K2MnP2O7 (P-421m)

The starting structure is that of K2CuP2O7 (P21212), with Cu replaced by Mn.

VASP relaxed the atoms and the lattice in PBE+U, with PBE PAW potentials (O, P, K_sv, Mn_pv), a 520 eV cutoff, Gaussian smearing of 0.05 eV, U = 3.9 eV on Mn d and 3×3×4 k-points along the computed cell's own vectors. r2SCAN was run once at that geometry, with no U, from the same starting spins. The spins are collinear and spin–orbit coupling is left out, so no moment has an orbital part. An atom's moment is the part within a sphere round it, so the atoms' moments needn't add up to the cell's. In a test, such moments on V to Ni lay typically 0.2 to 0.4 μB from measured ordered moments. In a test, a search of spin orders like the one below ended with antiparallel spins for three in four known antiferromagnets, and with parallel ones for seven in eight ferromagnets.

Computing times, on virtual CPUs of a shared server
Method | k-points | Work | Runs | Total CPU time
PBE+U (VASP) | 3×3×4 | 1 cell of 24 atoms, relaxed | 4 | 39 min
r2SCAN (VASP) | 3×3×4 | 1 cell of 24 atoms, fixed geometry | 1 | 27 min
A total includes any relaxation, mostly from another method's geometry, and further runs for band edges, spin states, other properties or references, whose cells and meshes can differ.

The PBE+U formation energy is against the pure elements, each relaxed by the same method but with no U on Mn. It includes the fitted corrections of Wang et al. (2021) that the Materials Project uses: −0.687 eV for each O and −1.668 eV for each Mn. In a test on known compounds, such values lay typically 0.05 eV per atom from measured enthalpies, and over 0.18 in one case of ten. It doesn't show whether the crystal is stable against other compounds.

Property | Method and value
Net spin moment of the 24-atom cell | PBE+U gives 0.00 μB, r2SCAN gives 0.00 μB
Formation energy | PBE+U gives −2.657 eV/atom
Volume | PBE+U gives 15.98 Å³ per atom

In PBE+U the state given has antiparallel spins that cancel, and a gap at the computed k-points. Its spins started with sizes of 5 μB on Mn. The crystal was first relaxed from a start with parallel spins, and one other pattern of signs was then tried at that geometry. That lay 1 meV per atom of Mn below the first state, so it was relaxed in its turn and is the one given. The first had parallel spins, with a net moment of 10.00 μB for this cell. So small a difference leaves the true order open. The relaxation kept the symmetry of the atoms and their starting spins. Any distortions of under 0.02 Å were then averaged out. The crystal started in the space group P21212 and ended in P-421m. That change may belong to this one state at 0 K, and need not be seen in a sample.

The crystal is tetragonal (P-421m). Its 24-atom cell in JSON:
{"lattice_angstrom": [[8.2368, 0.0, 0.0], [0.0, 8.2368, 0.0], [0.0, 0.0, 5.6538]], "species": ["O", "O", "O", "O", "O", "O", "O", "O", "O", "O", "O", "O", "O", "O", "P", "P", "P", "P", "K", "K", "K", "K", "Mn", "Mn"], "fractional": [[0.0, 0.5, 0.6469], [0.5, 0.0, 0.3531], [0.7084, 0.4244, 0.674], [0.2084, 0.0756, 0.326], [0.2916, 0.5756, 0.674], [0.7916, 0.9244, 0.326], [0.4244, 0.2916, 0.326], [0.9244, 0.2084, 0.674], [0.5756, 0.7084, 0.326], [0.0756, 0.7916, 0.674], [0.137, 0.637, 0.2852], [0.637, 0.863, 0.7148], [0.863, 0.363, 0.2852], [0.363, 0.137, 0.7148], [0.1333, 0.6333, 0.5522], [0.6333, 0.8667, 0.4478], [0.8667, 0.3667, 0.5522], [0.3667, 0.1333, 0.4478], [0.8349, 0.6651, 0.0124], [0.3349, 0.8349, 0.9876], [0.1651, 0.3349, 0.0124], [0.6651, 0.1651, 0.9876], [0.5, 0.5, 0.5], [0.0, 0.0, 0.5]]}

Spin moments in μB, in the same order of atoms:
PBE+U: 0.00 0.00 0.02 −0.02 0.02 −0.02 0.02 −0.02 0.02 −0.02 0.00 0.00 0.00 0.00 0.00 0.00 0.00 0.00 0.00 0.00 0.00 0.00 4.62 −4.62
r2SCAN: 0.00 0.00 0.03 −0.03 0.03 −0.03 0.03 −0.03 0.03 −0.03 0.00 0.00 0.00 0.00 0.00 0.00 0.00 0.00 0.00 0.00 0.00 0.00 4.53 −4.53